Crystal record: BaSrTa2O6 (Amm2)

BaSrTa2O6 was modelled from BaSrRu2O6 (Amm2; itself made from SrRuO3 by substitution) by replacing Ru by Ta.

Method
We optimised the atoms and lattice with plane-wave PBE, keeping the symmetry. For comparison we relaxed it with the machine-learned potential SevenNet-0.

Computing times, on virtual CPUs of a shared Intel Xeon (Granite Rapids) server
Method | k-points | One run
PBE | 4×10×10 | 93 s on 1 CPU
r2SCAN | 4×10×10 | 4.4 min on 1 CPU
HSE06 | 2×5×5 | 6 min on 1 CPU
SevenNet-0 | n/a | under 1 s on 1 CPU
One run is the wall time to compute the 10-atom cell from scratch, at fixed geometry with those k-points, plus any analysis of its bands, orbitals and charges, which differs between methods.

The density of states is a broadened average over interpolated bands, and can be 20% or more from the value at the Fermi level itself.

Structure
{"space_group": "Amm2 (No. 38)", "abc_angstrom": [7.784, 3.193, 10.998], "angles": [90, 90, 90], "sites": [["O", "2b", 0.5, 0, 0.9606], ["O", "2a", 0, 0, 0.0584], ["O", "4c", 0.2864, 0, 0.6191], ["O", "4c", 0.1947, 0, 0.3769], ["Sr", "2a", 0, 0, 0.742], ["Ta", "4c", 0.2461, 0, 0.9975], ["Ba", "2b", 0.5, 0, 0.252]]}

Properties
Property | PBE | SevenNet-0
Formation energy (eV/atom) | −2.697 | −2.712
Volume per atom (Å³) | 13.67 | 14.04
Bulk modulus (GPa) | n/a | 126
Density of states at E_F (states/eV per atom) | 0.26 | n/a

It has no band gap in PBE, and the states at the Fermi level are mainly Ta d. With 5×13×13 k-points in place of 4×10×10, PBE gives a density of states at E_F of 0.22 states/eV per atom.

Stability
At 0 K, SevenNet-0 finds no imaginary vibration in a supercell of 80 atoms.